Relaxed structures: Cu2InScO4

One point defect at a time was put into Cu2InScO4: O vacancy (site 2 of 2); Sc vacancy; In vacancy. The perfect cell has 32 atoms. Its lattice was held, and the atoms relaxed.

A neutral O vacancy (site 2 of 2) in Cu2InScO4 (P-3m1), 32-atom cell, relaxed in PBEsol (VASP):
{"group": "P3m1", "cell": {"a": 6.512, "c": 11.443}, "sites": [["Cu", "1a", 0, 0, 0.7271], ["Cu", "1b", "1/3", "2/3", 0.2496], ["Cu", "3d", 0.3087, 0.1543, 0.2453], ["Cu", "3d", 0.5118, 0.0236, 0.756], ["In", "1c", "2/3", "1/3", 0.4902], ["In", "3d", 0.1631, 0.3262, 0.5107], ["O", "1a", 0, 0, 0.8988], ["O", "1b", "1/3", "2/3", 0.0876], ["O", "1b", "1/3", "2/3", 0.4129], ["O", "3d", 0.3241, 0.162, 0.4056], ["O", "3d", 0.3262, 0.1631, 0.0863], ["O", "3d", 0.5024, 0.0048, 0.9139], ["O", "3d", 0.5056, 0.0112, 0.5969], ["Sc", "1c", "2/3", "1/3", 0.0066], ["Sc", "3d", 0.1659, 0.3318, 0.9961]]}

A neutral Sc vacancy in Cu2InScO4 (P-3m1), 32-atom cell, spin-polarized, relaxed in PBEsol (VASP):
{"group": "P-3m1", "cell": {"a": 6.512, "c": 11.443}, "sites": [["Cu", "2d", "1/3", "2/3", 0.7528], ["Cu", "6i", 0.1873, 0.3746, 0.2464], ["In", "1b", 0, 0, 0.5], ["In", "3f", 0, 0.5, 0.5], ["O", "2d", "1/3", "2/3", 0.5937], ["O", "2d", "1/3", "2/3", 0.9081], ["O", "6i", 0.1669, 0.3338, 0.4055], ["O", "6i", 0.185, 0.37, 0.094], ["Sc", "3e", 0, 0.5, 0]]}

A neutral In vacancy in Cu2InScO4 (P-3m1), 32-atom cell, spin-polarized, relaxed in PBEsol (VASP):
{"group": "P-3m1", "cell": {"a": 6.512, "c": 11.443}, "sites": [["Cu", "2d", "1/3", "2/3", 0.7563], ["Cu", "6i", 0.1934, 0.3869, 0.2447], ["In", "3f", 0, 0.5, 0.5], ["O", "2d", "1/3", "2/3", 0.5994], ["O", "2d", "1/3", "2/3", 0.9143], ["O", "6i", 0.1666, 0.3333, 0.0868], ["O", "6i", 0.1811, 0.3623, 0.3979], ["Sc", "1a", 0, 0, 0], ["Sc", "3e", 0, 0.5, 0]]}
